Relaxed structures: TiMoAl6

In TiMoAl6, every Mo atom was replaced by Nb, Ta or W. Each began in the structure of TiMoAl6, and the atoms and the lattice relaxed within its symmetry.

TiMoAl6 (C2/m), relaxed in optB88-vdW (CP2K):
{"group": "C2/m", "cell": {"a": 9.332, "b": 3.8, "c": 7.665, "beta": 114.15}, "sites": [["Al", "4i", 0.0029, 0.5, 0.752], ["Al", "4i", 0.247, 0, 0.3728], ["Al", "4i", 0.2477, 0.5, 0.1244], ["Mo", "2c", 0, 0, 0.5], ["Ti", "2a", 0, 0, 0]]}

TiNbAl6 (C2/m), relaxed in r2SCAN (VASP):
{"group": "C2/m", "cell": {"a": 9.398, "b": 3.822, "c": 7.649, "beta": 114.07}, "sites": [["Al", "4i", 0.0012, 0.5, 0.753], ["Al", "4i", 0.249, 0.5, 0.1247], ["Al", "4i", 0.2497, 0, 0.3747], ["Nb", "2c", 0, 0, 0.5], ["Ti", "2a", 0, 0, 0]]}

TiNbAl6 (C2/m), relaxed in optB88-vdW (CP2K):
{"group": "C2/m", "cell": {"a": 9.502, "b": 3.845, "c": 7.7, "beta": 113.97}, "sites": [["Al", "4i", 0.0014, 0.5, 0.7538], ["Al", "4i", 0.2486, 0.5, 0.1244], ["Al", "4i", 0.2493, 0, 0.3743], ["Nb", "2c", 0, 0, 0.5], ["Ti", "2a", 0, 0, 0]]}

TiTaAl6 (C2/m), relaxed in r2SCAN (VASP):
{"group": "C2/m", "cell": {"a": 9.369, "b": 3.823, "c": 7.647, "beta": 114.12}, "sites": [["Al", "4i", 0.0016, 0.5, 0.7538], ["Al", "4i", 0.2492, 0.5, 0.1251], ["Al", "4i", 0.2498, 0, 0.375], ["Ta", "2c", 0, 0, 0.5], ["Ti", "2a", 0, 0, 0]]}

TiTaAl6 (C2/m), relaxed in optB88-vdW (CP2K):
{"group": "C2/m", "cell": {"a": 9.462, "b": 3.844, "c": 7.694, "beta": 114.03}, "sites": [["Al", "4i", 0.0018, 0.5, 0.7544], ["Al", "4i", 0.249, 0.5, 0.125], ["Al", "4i", 0.2495, 0, 0.3749], ["Ta", "2c", 0, 0, 0.5], ["Ti", "2a", 0, 0, 0]]}

TiWAl6 (C2/m), relaxed in r2SCAN (VASP):
{"group": "C2/m", "cell": {"a": 9.205, "b": 3.777, "c": 7.627, "beta": 114.32}, "sites": [["Al", "4i", 0.0042, 0.5, 0.7526], ["Al", "4i", 0.248, 0, 0.3741], ["Al", "4i", 0.2485, 0.5, 0.1255], ["Ti", "2a", 0, 0, 0], ["W", "2c", 0, 0, 0.5]]}

TiWAl6 (C2/m), relaxed in optB88-vdW (CP2K):
{"group": "C2/m", "cell": {"a": 9.297, "b": 3.802, "c": 7.667, "beta": 114.19}, "sites": [["Al", "4i", 0.0039, 0.5, 0.7528], ["Al", "4i", 0.2475, 0, 0.3737], ["Al", "4i", 0.248, 0.5, 0.1252], ["Ti", "2a", 0, 0, 0], ["W", "2c", 0, 0, 0.5]]}
